Computed properties of Hf3NbN4 (C2/c)

This crystal was derived from Hf3NbN4 (C2/m; itself made from HfN by substitution) by rearranging the Nb and Hf atoms into a pattern of space group C2/c.

We optimised the atoms and lattice with plane-wave PBE in VASP, keeping the symmetry. For comparison we relaxed it with the machine-learned potential PET-MAD-S 1.6.

Computing times, on virtual CPUs of a shared server
Method | k-points | One run
PBE (VASP) | 6×6×6 | 4 min on 8 CPUs
r2SCAN (VASP) | 6×6×6 | 3.7 min on 12 CPUs
PET-MAD-S 1.6 | n/a | under 1 s on 1 CPU
One run is the wall time to compute the 16-atom cell from scratch, at fixed geometry with those k-points, plus any analysis of its bands, orbitals and charges, which differs between methods.

The density of states is a broadened average over interpolated bands, and can be 20% or more from the value at the Fermi level itself.

The crystal is monoclinic (C2/c). Its primitive cell in POSCAR format:
Hf3NbN4
1.0
-5.2726 1.587 0.0512
-0.0133 6.3791 -0.0169
0.9277 -3.1645 -5.4606
N Nb Hf
8 2 6
Direct
0.7445 0.8659 0.609
0.7464 0.3757 0.6196
0.2409 0.1165 0.8507
0.2464 0.6155 0.8594
0.75 0.8572 0.11
0.7409 0.3844 0.1186
0.25 0.1251 0.3779
0.2445 0.6261 0.3692
0.9954 0.0046 0.9981
0.4954 0.237 0.2305
0.0075 0.4884 0.9924
0.4834 0.7532 0.2363
0.9834 0.9988 0.4819
0.9954 0.4897 0.4832
0.5075 0.2427 0.7467
0.4954 0.7519 0.7454

Property | Method and value
Formation energy (eV/atom) | PBE gives −1.592, PET-MAD-S 1.6 gives −1.757
Volume per atom (Å³) | PBE gives 11.47, PET-MAD-S 1.6 gives 11.48
Bulk modulus (GPa) | PET-MAD-S 1.6 gives 231
Density of states within 0.4 eV of E_F (states/eV per atom) | PBE gives 0.32

It has no band gap in PBE, and the states at the Fermi level are mainly Hf d and Nb d.

At 0 K, PET-MAD-S 1.6 finds no imaginary vibration in a supercell of 32 atoms. In PBE another ordering, of space group P-1, lies 4 meV/atom lower.